Tetragonal Ru2Ir3Zn from first principles

The starting structure is a calculated one from the Alexandria database (agm005774267).

The geometry is from r2SCAN (our DFT code, 500 eV cutoff) under symmetry constraints. Single-point runs followed with the hybrid HSE06 (our DFT code). Values from PBEsol (our DFT code) and the machine-learned potential PET-OMAD-S follow a separate relaxation.

Computing times, on virtual CPUs of a shared Intel Xeon server
Method | k-points | One run
r2SCAN (our DFT code) | 15×15×4 | 2 min on 1 CPU
r2SCAN (VASP) | 15×15×4 | not given
PBEsol (our DFT code) | 15×15×4 | 69 s on 1 CPU
TASK (VASP) | 15×15×4 | not given
r2SCAN+SOC (our DFT code) | 15×15×4 | 96 s on 2 CPUs
HSE06 (our DFT code) | 14×14×4 | 55 s on 8 CPUs
HSEsol (our DFT code) | 14×14×4 | 53 s on 8 CPUs
PET-OMAD-S | n/a | under 1 s on 1 CPU
PBEsol+DMFT (w2dynamics) | 14×14×4 | not given
One run is the wall time to compute the 6-atom cell from scratch, at fixed geometry with those k-points, plus any analysis of its bands, orbitals and charges, which differs between methods. DMFT's k-points and times are for primitive cells, which can have fewer atoms, and one run covers its bands and all the iterations of its loop.

HSE06 tends to make a metal's bands too wide and its moments too large, so a GGA is often nearer to measurement. The density of states is a broadened average over interpolated bands, and can be 20% or more from the value at the Fermi level itself.

The crystal is tetragonal (P4/mmm). Its primitive cell in POSCAR format:
Ru2Ir3Zn
1.0
2.7111 0 0
0 2.7111 0
0 0 11.3216
Zn Ru Ir
1 2 3
Direct
0 0 0.5
0 0 0.1706
0 0 0.8294
0.5 0.5 0
0.5 0.5 0.3297
0.5 0.5 0.6703

At 0 K, PBEsol finds no imaginary vibration at the zone centre.

Volume per atom (Å³): r2SCAN gives 13.87, PBEsol gives 13.70, PET-OMAD-S gives 13.71
Bulk modulus (GPa): PBEsol gives 300, PET-OMAD-S gives 279
Density of states at E_F (states/eV per atom): r2SCAN gives 0.68, HSE06 gives 0.52, PBEsol gives 0.71
Shear modulus (GPa): PBEsol gives 169, PET-OMAD-S gives 170
Debye temperature from elasticity (K): PBEsol gives 435, PET-OMAD-S gives 436
Highest phonon at Γ (cm⁻¹): PBEsol gives 258, PET-OMAD-S gives 249

It has no band gap in r2SCAN, and the states at the Fermi level are mainly Ir d and Ru d. It has none in HSE06 or HSEsol either. Dynamical mean-field theory (PBEsol+DMFT in w2dynamics; U = 4.7 eV and J = 0.62 eV on Ru d) describes the paramagnet at 600 K. Such results depend on U and J. The paramagnet is a Fermi liquid. It has a mass enhancement of 1.1 and no large unscreened d moment.